Relaxed structures: TaCo2Al

In TaCo2Al, one Ta atom in 8 was replaced by Na, Sn or Bi. All runs used one cell of 32 atoms, in which the atoms and the lattice relaxed.

Na substituting for Ta in TaCo2Al (Fm-3m), 1 in 8, spin-polarized, relaxed in r2SCAN:
{"group": "Fm-3m", "cell": {"a": 11.833}, "sites": [["Al", "8c", 0.25, 0.25, 0.25], ["Al", "24e", 0, 0, 0.2477], ["Co", "32f", 0.1247, 0.1247, 0.3753], ["Co", "32f", 0.1299, 0.1299, 0.1299], ["Na", "4a", 0, 0, 0], ["Ta", "4b", 0, 0, 0.5], ["Ta", "24d", 0, 0.25, 0.25]]}

Na substituting for Ta in TaCo2Al (Fm-3m), 1 in 8, spin-polarized, relaxed in PBEsol:
{"group": "Fm-3m", "cell": {"a": 11.772}, "sites": [["Al", "8c", 0.25, 0.25, 0.25], ["Al", "24e", 0, 0, 0.2476], ["Co", "32f", 0.1245, 0.1245, 0.3755], ["Co", "32f", 0.1302, 0.1302, 0.1302], ["Na", "4a", 0, 0, 0], ["Ta", "4b", 0, 0, 0.5], ["Ta", "24d", 0, 0.25, 0.25]]}

Na substituting for Ta in TaCo2Al (Fm-3m), 1 in 8, spin-polarized, relaxed in r2SCAN+rVV10:
{"group": "Fm-3m", "cell": {"a": 11.802}, "sites": [["Al", "8c", 0.25, 0.25, 0.25], ["Al", "24e", 0, 0, 0.2476], ["Co", "32f", 0.1247, 0.1247, 0.3753], ["Co", "32f", 0.1297, 0.1297, 0.1297], ["Na", "4a", 0, 0, 0], ["Ta", "4b", 0, 0, 0.5], ["Ta", "24d", 0, 0.25, 0.25]]}

Sn substituting for Ta in TaCo2Al (Fm-3m), 1 in 8, spin-polarized, relaxed in r2SCAN:
{"group": "Fm-3m", "cell": {"a": 11.857}, "sites": [["Al", "8c", 0.25, 0.25, 0.25], ["Al", "24e", 0, 0, 0.2522], ["Co", "32f", 0.125, 0.125, 0.375], ["Co", "32f", 0.1269, 0.1269, 0.1269], ["Sn", "4a", 0, 0, 0], ["Ta", "4b", 0, 0, 0.5], ["Ta", "24d", 0, 0.25, 0.25]]}

Sn substituting for Ta in TaCo2Al (Fm-3m), 1 in 8, spin-polarized, relaxed in PBEsol:
{"group": "Fm-3m", "cell": {"a": 11.789}, "sites": [["Al", "8c", 0.25, 0.25, 0.25], ["Al", "24e", 0, 0, 0.2524], ["Co", "32f", 0.1249, 0.1249, 0.3751], ["Co", "32f", 0.127, 0.127, 0.127], ["Sn", "4a", 0, 0, 0], ["Ta", "4b", 0, 0, 0.5], ["Ta", "24d", 0, 0.25, 0.25]]}

Sn substituting for Ta in TaCo2Al (Fm-3m), 1 in 8, spin-polarized, relaxed in r2SCAN+rVV10:
{"group": "Fm-3m", "cell": {"a": 11.826}, "sites": [["Al", "8c", 0.25, 0.25, 0.25], ["Al", "24e", 0, 0, 0.2521], ["Co", "32f", 0.125, 0.125, 0.375], ["Co", "32f", 0.1268, 0.1268, 0.1268], ["Sn", "4a", 0, 0, 0], ["Ta", "4b", 0, 0, 0.5], ["Ta", "24d", 0, 0.25, 0.25]]}

Bi substituting for Ta in TaCo2Al (Fm-3m), 1 in 8, spin-polarized, relaxed in r2SCAN:
{"group": "Fm-3m", "cell": {"a": 11.904}, "sites": [["Al", "8c", 0.25, 0.25, 0.25], ["Al", "24e", 0, 0, 0.2552], ["Bi", "4a", 0, 0, 0], ["Co", "32f", 0.1252, 0.1252, 0.3748], ["Co", "32f", 0.128, 0.128, 0.128], ["Ta", "4b", 0, 0, 0.5], ["Ta", "24d", 0, 0.25, 0.25]]}

Bi substituting for Ta in TaCo2Al (Fm-3m), 1 in 8, spin-polarized, relaxed in PBEsol:
{"group": "Fm-3m", "cell": {"a": 11.828}, "sites": [["Al", "8c", 0.25, 0.25, 0.25], ["Al", "24e", 0, 0, 0.2551], ["Bi", "4a", 0, 0, 0], ["Co", "32f", 0.1249, 0.1249, 0.3751], ["Co", "32f", 0.1285, 0.1285, 0.1285], ["Ta", "4b", 0, 0, 0.5], ["Ta", "24d", 0, 0.25, 0.25]]}

Bi substituting for Ta in TaCo2Al (Fm-3m), 1 in 8, spin-polarized, relaxed in r2SCAN+rVV10:
{"group": "Fm-3m", "cell": {"a": 11.871}, "sites": [["Al", "8c", 0.25, 0.25, 0.25], ["Al", "24e", 0, 0, 0.2551], ["Bi", "4a", 0, 0, 0], ["Co", "32f", 0.1252, 0.1252, 0.3748], ["Co", "32f", 0.1278, 0.1278, 0.1278], ["Ta", "4b", 0, 0, 0.5], ["Ta", "24d", 0, 0.25, 0.25]]}
